Crystal record: Be3CdS3Se (R3m)

Be3CdS3Se was derived from Be3ZnS3Se (R3m; itself made from Be3ZnS4 by substitution) by replacing Zn by Cd.

PBEsol: plane-wave DFT, gave the structure
r2SCANh: hybrid DFT, at the PBEsol geometry
PET-OMat-S: machine-learned potential, relaxed for itself
r2SCAN: meta-GGA DFT, relaxed for itself

Computing times, on virtual CPUs of a shared Intel Xeon (Granite Rapids) server
Method | k-points | One run
PBEsol | 8×8×8 | 96 s on 1 CPU
r2SCAN | 8×8×8 | 57 s on 1 CPU
r2SCANh | 4×4×4 | 2.5 min on 2 CPUs
PET-OMat-S | n/a | under 1 s on 1 CPU
One run is the wall time to compute the 8-atom cell from scratch, at fixed geometry with those k-points, plus any analysis of its bands, orbitals and charges, which differs between methods.

The formation energy's elemental references include the S8 molecule.

Band gap (eV): PBEsol gives 0.76, r2SCANh gives 1.76, r2SCAN gives 1.37
Formation energy (eV/atom): PBEsol gives −0.805, PET-OMat-S gives −0.783, r2SCAN gives −0.939
Volume per atom (Å³): PBEsol gives 17.07, PET-OMat-S gives 17.58, r2SCAN gives 17.48
Mean static permittivity: r2SCAN gives 8.7
Bulk modulus (GPa): PBEsol gives 78, PET-OMat-S gives 71, r2SCAN gives 78
Harmonic-mean electron mass (m_e): PBEsol gives 0.389, r2SCAN gives 0.406
Harmonic-mean hole mass (m_e): PBEsol gives 0.46, r2SCAN gives 0.51
Mean electronic permittivity: r2SCAN gives 5.50

In PBEsol the gap is indirect; the valence edge is mainly Se p.

At 0 K, PBEsol finds no imaginary vibration at the zone centre.

The crystal is trigonal (R3m). Its primitive cell in extended XYZ format, in Å:
8
Lattice="-3.5888 0 0 1.7944 -3.108 0 1.7944 1.036 12.2451" pbc="T T T"
Be 0 0 8.884
Be 1.794 -1.036 6.14
Be 0 -2.072 3.413
S 0 -2.072 9.532
S 0 0 6.8
S -1.794 -1.036 4.055
Cd 0 -2.072 12
Se 0 -2.072 1.218

Cd has 1 S at 2.47 and 3 Se at 2.54 Å.